Relaxed structures: Hf2GaBi3

Biaxial strain was applied to Hf2GaBi3 in the (001) plane. Positive strain is tensile. The atoms and the rest of the lattice relaxed, so that the only stress is the imposed one.

Hf2GaBi3 (P-4m2), relaxed in AM05 (VASP):
{"group": "P-4m2", "cell": {"a": 4.013, "c": 8.727}, "sites": [["Bi", "1b", 0.5, 0.5, 0], ["Bi", "2g", 0, 0.5, 0.6199], ["Ga", "1a", 0, 0, 0], ["Hf", "2g", 0, 0.5, 0.2574]]}

Hf2GaBi3 (P-4m2), relaxed in MS-B86bl (VASP):
{"group": "P-4m2", "cell": {"a": 4.033, "c": 8.766}, "sites": [["Bi", "1b", 0.5, 0.5, 0], ["Bi", "2g", 0, 0.5, 0.6201], ["Ga", "1a", 0, 0, 0], ["Hf", "2g", 0, 0.5, 0.2579]]}

Hf2GaBi3 (P-4m2), relaxed in r2SCAN+SOC (our DFT code):
{"group": "P-4m2", "cell": {"a": 4.048, "c": 8.815}, "sites": [["Bi", "1b", 0.5, 0.5, 0], ["Bi", "2g", 0, 0.5, 0.6212], ["Ga", "1a", 0, 0, 0], ["Hf", "2g", 0, 0.5, 0.2579]]}

Hf2GaBi3 (P-4m2), relaxed in HSE06 (our DFT code):
{"group": "P-4m2", "cell": {"a": 4.036, "c": 8.826}, "sites": [["Bi", "1b", 0.5, 0.5, 0], ["Bi", "2g", 0, 0.5, 0.619], ["Ga", "1a", 0, 0, 0], ["Hf", "2g", 0, 0.5, 0.259]]}

Hf2GaBi3 (P-4m2), relaxed in WC (SIESTA):
{"group": "P-4m2", "cell": {"a": 4.047, "c": 8.762}, "sites": [["Bi", "1b", 0.5, 0.5, 0], ["Bi", "2g", 0, 0.5, 0.6209], ["Ga", "1a", 0, 0, 0], ["Hf", "2g", 0, 0.5, 0.2583]]}

Hf2GaBi3 (P-4m2), -1.5% biaxial strain in the (001) plane, relaxed in r2SCAN (our DFT code):
{"group": "P-4m2", "cell": {"a": 3.986, "c": 8.91}, "sites": [["Bi", "1b", 0.5, 0.5, 0], ["Bi", "2g", 0, 0.5, 0.6188], ["Ga", "1a", 0, 0, 0], ["Hf", "2g", 0, 0.5, 0.2569]]}

Hf2GaBi3 (P-4m2), -1.5% biaxial strain in the (001) plane, relaxed in PBEsol (our DFT code):
{"group": "P-4m2", "cell": {"a": 3.958, "c": 8.815}, "sites": [["Bi", "1b", 0.5, 0.5, 0], ["Bi", "2g", 0, 0.5, 0.6176], ["Ga", "1a", 0, 0, 0], ["Hf", "2g", 0, 0.5, 0.2566]]}

Hf2GaBi3 (P-4m2), -1.5% biaxial strain in the (001) plane, relaxed in HSE06 (our DFT code):
{"group": "P-4m2", "cell": {"a": 3.975, "c": 8.898}, "sites": [["Bi", "1b", 0.5, 0.5, 0], ["Bi", "2g", 0, 0.5, 0.6174], ["Ga", "1a", 0, 0, 0], ["Hf", "2g", 0, 0.5, 0.2579]]}

Hf2GaBi3 (P-4m2), -3% biaxial strain in the (001) plane, relaxed in r2SCAN (our DFT code):
{"group": "P-4m2", "cell": {"a": 3.925, "c": 8.996}, "sites": [["Bi", "1b", 0.5, 0.5, 0], ["Bi", "2g", 0, 0.5, 0.6164], ["Ga", "1a", 0, 0, 0], ["Hf", "2g", 0, 0.5, 0.2556]]}

Hf2GaBi3 (P-4m2), -3% biaxial strain in the (001) plane, relaxed in PBEsol (our DFT code):
{"group": "P-4m2", "cell": {"a": 3.897, "c": 8.902}, "sites": [["Bi", "1b", 0.5, 0.5, 0], ["Bi", "2g", 0, 0.5, 0.6154], ["Ga", "1a", 0, 0, 0], ["Hf", "2g", 0, 0.5, 0.2555]]}

Hf2GaBi3 (P-4m2), -3% biaxial strain in the (001) plane, relaxed in HSE06 (our DFT code):
{"group": "P-4m2", "cell": {"a": 3.915, "c": 8.966}, "sites": [["Bi", "1b", 0.5, 0.5, 0], ["Bi", "2g", 0, 0.5, 0.6155], ["Ga", "1a", 0, 0, 0], ["Hf", "2g", 0, 0.5, 0.2568]]}

Hf2GaBi3 (P-4m2), -4.5% biaxial strain in the (001) plane, relaxed in r2SCAN (our DFT code):
{"group": "P-4m2", "cell": {"a": 3.865, "c": 9.089}, "sites": [["Bi", "1b", 0.5, 0.5, 0], ["Bi", "2g", 0, 0.5, 0.6146], ["Ga", "1a", 0, 0, 0], ["Hf", "2g", 0, 0.5, 0.2543]]}

Hf2GaBi3 (P-4m2), -4.5% biaxial strain in the (001) plane, relaxed in PBEsol (our DFT code):
{"group": "P-4m2", "cell": {"a": 3.837, "c": 8.994}, "sites": [["Bi", "1b", 0.5, 0.5, 0], ["Bi", "2g", 0, 0.5, 0.6136], ["Ga", "1a", 0, 0, 0], ["Hf", "2g", 0, 0.5, 0.2544]]}

Hf2GaBi3 (P-4m2), -4.5% biaxial strain in the (001) plane, relaxed in AM05 (VASP):
{"group": "P-4m2", "cell": {"a": 3.833, "c": 8.984}, "sites": [["Bi", "1b", 0.5, 0.5, 0], ["Bi", "2g", 0, 0.5, 0.6134], ["Ga", "1a", 0, 0, 0], ["Hf", "2g", 0, 0.5, 0.2541]]}

Hf2GaBi3 (P-4m2), -4.5% biaxial strain in the (001) plane, relaxed in MS-B86bl (VASP):
{"group": "P-4m2", "cell": {"a": 3.852, "c": 9.026}, "sites": [["Bi", "1b", 0.5, 0.5, 0], ["Bi", "2g", 0, 0.5, 0.6137], ["Ga", "1a", 0, 0, 0], ["Hf", "2g", 0, 0.5, 0.2544]]}

Hf2GaBi3 (P-4m2), -4.5% biaxial strain in the (001) plane, relaxed in r2SCAN+SOC (our DFT code):
{"group": "P-4m2", "cell": {"a": 3.866, "c": 9.077}, "sites": [["Bi", "1b", 0.5, 0.5, 0], ["Bi", "2g", 0, 0.5, 0.617], ["Ga", "1a", 0, 0, 0], ["Hf", "2g", 0, 0.5, 0.2548]]}

Hf2GaBi3 (P-4m2), -4.5% biaxial strain in the (001) plane, relaxed in HSE06 (our DFT code):
{"group": "P-4m2", "cell": {"a": 3.854, "c": 9.039}, "sites": [["Bi", "1b", 0.5, 0.5, 0], ["Bi", "2g", 0, 0.5, 0.6137], ["Ga", "1a", 0, 0, 0], ["Hf", "2g", 0, 0.5, 0.2557]]}

Hf2GaBi3 (P-4m2), -4.5% biaxial strain in the (001) plane, relaxed in WC (SIESTA):
{"group": "P-4m2", "cell": {"a": 3.865, "c": 9.041}, "sites": [["Bi", "1b", 0.5, 0.5, 0], ["Bi", "2g", 0, 0.5, 0.6151], ["Ga", "1a", 0, 0, 0], ["Hf", "2g", 0, 0.5, 0.2545]]}

Hf2GaBi3 (P-4m2), -4.5% biaxial strain in the (001) plane, other dimensions held, relaxed in r2SCAN (our DFT code):
{"group": "P-4m2", "cell": {"a": 3.865, "c": 8.83}, "sites": [["Bi", "1b", 0.5, 0.5, 0], ["Bi", "2g", 0, 0.5, 0.6153], ["Ga", "1a", 0, 0, 0], ["Hf", "2g", 0, 0.5, 0.2558]]}

Hf2GaBi3 (P-4m2), -4.5% biaxial strain in the (001) plane, other dimensions held, relaxed in PBEsol (our DFT code):
{"group": "P-4m2", "cell": {"a": 3.837, "c": 8.731}, "sites": [["Bi", "1b", 0.5, 0.5, 0], ["Bi", "2g", 0, 0.5, 0.6147], ["Ga", "1a", 0, 0, 0], ["Hf", "2g", 0, 0.5, 0.2558]]}

Hf2GaBi3 (P-4m2), -4.5% biaxial strain in the (001) plane, other dimensions held, relaxed in HSE06 (our DFT code):
{"group": "P-4m2", "cell": {"a": 3.854, "c": 8.826}, "sites": [["Bi", "1b", 0.5, 0.5, 0], ["Bi", "2g", 0, 0.5, 0.6143], ["Ga", "1a", 0, 0, 0], ["Hf", "2g", 0, 0.5, 0.2569]]}
